Relaxed structures: CaRuO3

Films of CaRuO3 with (100) faces were cut to different thicknesses. Each has the bulk's composition, and bare surfaces. The in-plane lattice was held at the bulk's, and all atoms relaxed.

CaRuO3 (Pnma), spin-polarized, relaxed in PBEsol:
{"group": "Pnma", "cell": {"a": 5.535, "b": 7.591, "c": 5.277}, "sites": [["Ca", "4c", 0.0621, 0.25, 0.9818], ["O", "4c", 0.0279, 0.75, 0.5986], ["O", "8d", 0.2014, 0.5493, 0.1954], ["Ru", "4b", 0, 0, 0.5]]}

The (100) surface of CaRuO3 (Pnma), 5.5 Å film, relaxed in PBEsol:
20
Lattice="7.5912 0 0 0 5.2771 0 0 0 17.9972" pbc="T T F"
O 3.86 1.074 6.533
O 7.527 1.074 6.533
Ca 1.898 0.084 7.193
Ca 5.693 0.009 7.484
O 5.693 2.706 7.654
O 1.898 2.389 7.807
Ru 3.817 2.482 7.755
Ru 7.569 2.482 7.755
O 0.132 4.404 8.394
O 3.663 4.404 8.394
O 3.928 1.766 9.604
O 7.459 1.766 9.604
O 5.693 5.028 10.19
Ru 0.022 5.121 10.242
Ru 3.774 5.121 10.242
O 1.898 0.067 10.343
Ca 1.898 2.647 10.513
Ca 5.693 2.723 10.804
O 0.064 3.713 11.465
O 3.732 3.713 11.465

The (100) surface of CaRuO3 (Pnma), 8.3 Å film, spin-polarized, relaxed in PBEsol:
30
Lattice="7.5912 0 0 0 5.2771 0 0 0 20.765" pbc="T T F"
O 3.968 0.948 6.641
O 7.419 0.948 6.641
Ca 1.898 0.027 7.317
O 5.693 3.005 7.407
O 1.898 2.32 7.595
Ru 3.866 2.473 7.662
Ru 7.521 2.473 7.662
Ca 5.693 5.229 7.884
O 0.294 4.243 8.643
O 3.502 4.243 8.643
O 4.167 1.664 9.391
O 7.22 1.664 9.391
Ca 1.898 2.768 9.928
O 5.693 4.766 10.286
Ru 0 0 10.382
Ru 3.796 0 10.382
O 1.898 0.512 10.479
Ca 5.693 2.509 10.837
O 0.372 3.613 11.374
O 3.424 3.613 11.374
O 4.09 1.034 12.122
O 7.297 1.034 12.122
Ca 1.898 0.048 12.881
Ru 0.07 2.804 13.103
Ru 3.725 2.804 13.103
O 5.693 2.958 13.17
O 1.898 2.272 13.358
Ca 5.693 5.25 13.448
O 0.173 4.329 14.124
O 3.623 4.329 14.124

The (100) surface of CaRuO3 (Pnma), 11.1 Å film, spin-polarized, relaxed in PBEsol:
40
Lattice="7.5912 0 0 0 5.2771 0 0 0 23.5327" pbc="T T F"
O 3.944 0.956 6.652
O 7.443 0.956 6.652
Ca 1.898 0.059 7.369
O 5.693 2.992 7.381
O 1.898 2.358 7.624
Ru 3.859 2.492 7.667
Ru 7.528 2.492 7.667
Ca 5.693 5.235 7.814
O 0.288 4.242 8.657
O 3.508 4.242 8.657
O 4.174 1.695 9.398
O 7.212 1.695 9.398
Ca 1.898 2.81 10.013
O 5.693 4.781 10.165
Ru 3.817 0.015 10.343
Ru 7.57 0.015 10.343
O 1.898 0.524 10.385
Ca 5.693 2.601 10.853
O 0.349 3.666 11.468
O 3.447 3.666 11.468
O 4.145 1.027 12.064
O 7.242 1.027 12.064
Ca 1.898 5.24 12.679
O 5.693 3.162 13.147
Ru 0.022 2.654 13.19
Ru 3.774 2.654 13.19
O 1.898 2.142 13.368
Ca 5.693 0.171 13.519
O 0.379 4.333 14.135
O 3.417 4.333 14.135
O 4.083 1.604 14.876
O 7.304 1.604 14.876
Ca 1.898 2.596 15.719
O 5.693 4.997 15.908
Ru 0.064 5.131 15.865
Ru 3.732 5.131 15.865
O 1.898 0.354 16.151
Ca 5.693 2.698 16.164
O 0.148 3.595 16.881
O 3.647 3.595 16.881
